Relaxed structures: Ti2Pt2GeSi

In Ti2Pt2GeSi, one Si atom in 4 was replaced by Al or Ga. All runs used one cell of 24 atoms, in which the atoms and the lattice relaxed.

Ti2Pt2GeSi (Pmn21), relaxed in r2SCAN (VASP):
{"group": "Pmn2_1", "cell": {"a": 3.836, "b": 6.398, "c": 7.429}, "sites": [["Ge", "2a", 0, 0, 0.8774], ["Pt", "2a", 0, 0.4075, 0.9346], ["Pt", "2a", 0, 0.8854, 0.5647], ["Si", "2a", 0, 0.5039, 0.6229], ["Ti", "2a", 0, 0.2819, 0.3226], ["Ti", "2a", 0, 0.7757, 0.1778]]}

Ti2Pt2GeSi (Pmn21), relaxed in PBEsol (Quantum ESPRESSO):
{"group": "Pmn2_1", "cell": {"a": 3.819, "b": 6.333, "c": 7.4}, "sites": [["Ge", "2a", 0, 0.9986, 0.8769], ["Pt", "2a", 0, 0.4072, 0.9361], ["Pt", "2a", 0, 0.886, 0.5632], ["Si", "2a", 0, 0.5021, 0.6234], ["Ti", "2a", 0, 0.2824, 0.3214], ["Ti", "2a", 0, 0.7775, 0.1789]]}

Al substituting for Si in Ti2Pt2GeSi (Pmn21), 1 in 4, relaxed in r2SCAN (VASP):
24
Lattice="-3.8469 6.3961 -0.0029 -3.8469 -6.3961 0.0029 3.8469 -0.0034 7.4617" pbc="T T T"
Pt -5.778 0.72 0.487
Pt -1.915 0.72 0.487
Si -1.923 -3.23 0.919
Si -1.924 3.167 0.916
Ti -3.847 -1.44 1.331
Ti -3.847 4.964 1.312
Ti -3.847 1.803 2.403
Ti 0 1.79 2.365
Ge -5.775 -0.022 2.812
Ge -1.919 -0.022 2.812
Pt -1.898 -2.611 3.235
Pt -1.949 3.785 3.233
Pt -3.847 -0.69 4.201
Pt 0 -0.713 4.223
Si 0 -3.161 4.646
Al 0 3.251 4.65
Ti -1.889 -4.987 5.069
Ti -1.958 1.409 5.066
Ti -1.894 -1.798 6.154
Ti 1.894 -1.798 6.154
Ge -3.847 -0.019 6.544
Ge 0 0.033 6.547
Pt 0 -3.787 6.971
Pt 0 2.597 7.001

Al substituting for Si in Ti2Pt2GeSi (Pmn21), 1 in 4, relaxed in PBEsol (Quantum ESPRESSO):
24
Lattice="-3.8331 6.3299 -0.0034 -3.8331 -6.3299 0.0034 3.8331 -0.0041 7.4302" pbc="T T T"
Pt -5.759 0.708 0.473
Pt -1.908 0.708 0.473
Si -1.917 -3.184 0.919
Si -1.916 3.146 0.916
Ti -3.833 -1.411 1.33
Ti -3.833 4.922 1.318
Ti 0 1.776 2.341
Ti -3.833 1.787 2.387
Ge -5.753 -0.008 2.798
Ge -1.913 -0.008 2.798
Pt -1.892 -2.579 3.232
Pt -1.941 3.751 3.229
Pt -3.833 -0.688 4.172
Pt 0 -0.699 4.191
Si 0 -3.137 4.629
Al 0 3.191 4.637
Ti -1.87 -4.946 5.058
Ti -1.963 1.384 5.054
Ti -1.884 -1.783 6.118
Ti 1.884 -1.783 6.118
Ge -3.833 -0.035 6.515
Ge 0 0.026 6.513
Pt 0 -3.753 6.955
Pt 0 2.568 6.99

Ga substituting for Si in Ti2Pt2GeSi (Pmn21), 1 in 4, relaxed in r2SCAN (VASP):
24
Lattice="-3.8466 6.3878 -0.0073 -3.8466 -6.3878 0.0073 3.8466 -0.0086 7.4708" pbc="T T T"
Pt -5.785 0.713 0.49
Pt -1.908 0.713 0.49
Si -1.932 -3.223 0.916
Si -1.915 3.165 0.909
Ti -3.847 -1.43 1.327
Ti -3.847 4.963 1.319
Ti -3.847 1.8 2.407
Ti 0 1.802 2.374
Ge -5.778 -0.017 2.819
Ge -1.915 -0.017 2.819
Pt -1.889 -2.601 3.217
Pt -1.957 3.787 3.21
Pt -3.847 -0.682 4.198
Pt 0 -0.709 4.237
Si 0 -3.154 4.652
Ga 0 3.18 4.662
Ti -1.887 -4.977 5.083
Ti -1.959 1.411 5.076
Ti -1.916 -1.808 6.149
Ti 1.916 -1.808 6.149
Ge -3.847 -0.025 6.547
Ge 0 0.02 6.561
Pt 0 -3.788 6.977
Pt 0 2.582 7.061

Ga substituting for Si in Ti2Pt2GeSi (Pmn21), 1 in 4, relaxed in PBEsol (Quantum ESPRESSO):
24
Lattice="-3.8315 6.3221 -0.0082 -3.8315 -6.3221 0.0082 3.8315 -0.0096 7.4374" pbc="T T T"
Pt -5.762 0.703 0.475
Pt -1.901 0.703 0.475
Si -1.924 -3.177 0.917
Si -1.908 3.145 0.909
Ti -3.831 -1.404 1.33
Ti -3.831 4.921 1.323
Ti -3.831 1.784 2.388
Ti 0 1.788 2.352
Ge -5.755 -0.003 2.804
Ge -1.908 -0.003 2.804
Pt -1.884 -2.57 3.217
Pt -1.947 3.752 3.209
Pt -3.831 -0.68 4.169
Pt 0 -0.697 4.204
Si 0 -3.131 4.634
Ga 0 3.124 4.644
Ti -1.875 -4.936 5.07
Ti -1.956 1.386 5.062
Ti -1.909 -1.795 6.112
Ti 1.909 -1.795 6.112
Ge -3.831 -0.038 6.516
Ge 0 0.007 6.528
Pt 0 -3.754 6.96
Pt 0 2.553 7.039
